Relaxed structures: Zr2SiGe

Films of Zr2SiGe with (100) faces were cut to different thicknesses. Each has the bulk's composition, and bare surfaces. Indices refer to the conventional cell of the ordered crystal (Pmn21). The in-plane lattice was held at the bulk's, and all atoms relaxed.

The (100) surface of Zr2SiGe (Pmn21), 5.7 Å film, relaxed in PBEsol:
12
Lattice="6.9947 0 0 0 5.3225 0 0 0 16.8231" pbc="T T F"
Ge 2.044 0.554 6.375
Si 5.534 2.102 6.416
Zr 2.974 3.222 6.658
Zr 6.491 4.753 6.651
Zr 4.021 0.67 8.412
Zr 0.519 2.013 8.412
Ge 4.968 3.423 8.412
Si 1.47 4.565 8.412
Zr 2.974 3.222 10.165
Zr 6.491 4.753 10.172
Ge 2.044 0.554 10.448
Si 5.534 2.102 10.407

The (100) surface of Zr2SiGe (Pmn21), 7.6 Å film, relaxed in PBEsol:
16
Lattice="6.9947 0 0 0 5.3225 0 0 0 18.7346" pbc="T T F"
Ge 2.008 0.541 6.397
Si 5.493 2.127 6.448
Zr 2.95 3.236 6.675
Zr 6.446 4.74 6.671
Zr 4.012 0.671 8.356
Zr 0.484 2.004 8.355
Si 1.431 4.548 8.416
Ge 4.933 3.423 8.459
Ge 2.062 0.762 10.275
Si 5.564 1.887 10.319
Zr 2.983 3.332 10.379
Zr 6.511 4.665 10.379
Zr 4.045 0.575 12.06
Zr 0.549 2.079 12.063
Ge 4.986 3.202 12.338
Si 1.502 4.788 12.287

The (100) surface of Zr2SiGe (Pmn21), 9.6 Å film, relaxed in PBEsol:
20
Lattice="6.9947 0 0 0 5.3225 0 0 0 20.6462" pbc="T T F"
Ge 2.038 0.568 6.389
Si 5.524 2.102 6.449
Zr 2.98 3.252 6.67
Zr 6.476 4.728 6.667
Zr 4.021 0.665 8.373
Zr 0.511 2.011 8.373
Si 1.452 4.557 8.408
Ge 4.949 3.421 8.453
Ge 2.069 0.758 10.323
Si 5.579 1.87 10.323
Zr 2.966 3.343 10.323
Zr 6.527 4.645 10.323
Ge 4.949 3.421 12.193
Si 1.452 4.557 12.238
Zr 4.021 0.665 12.273
Zr 0.511 2.011 12.273
Zr 2.98 3.252 13.976
Zr 6.476 4.728 13.979
Si 5.524 2.102 14.197
Ge 2.038 0.568 14.257

The (100) surface of Zr2SiGe (Pmn21), 11.5 Å film, relaxed in PBEsol:
24
Lattice="6.9947 0 0 0 5.3225 0 0 0 22.5577" pbc="T T F"
Ge 2.015 0.571 6.405
Si 5.499 2.099 6.461
Zr 2.954 3.257 6.674
Zr 6.454 4.721 6.667
Zr 4.011 0.666 8.379
Zr 0.494 2.012 8.377
Si 1.431 4.558 8.421
Ge 4.929 3.422 8.459
Ge 2.054 0.754 10.317
Si 5.56 1.884 10.317
Zr 2.959 3.337 10.336
Zr 6.503 4.654 10.339
Zr 4.036 0.675 12.221
Zr 0.492 1.993 12.219
Ge 4.94 3.415 12.241
Si 1.435 4.545 12.241
Ge 2.065 0.761 14.099
Si 5.564 1.897 14.137
Zr 2.984 3.328 14.179
Zr 6.501 4.673 14.181
Zr 4.041 0.595 15.883
Zr 0.541 2.06 15.891
Si 1.495 4.76 16.097
Ge 4.98 3.233 16.152
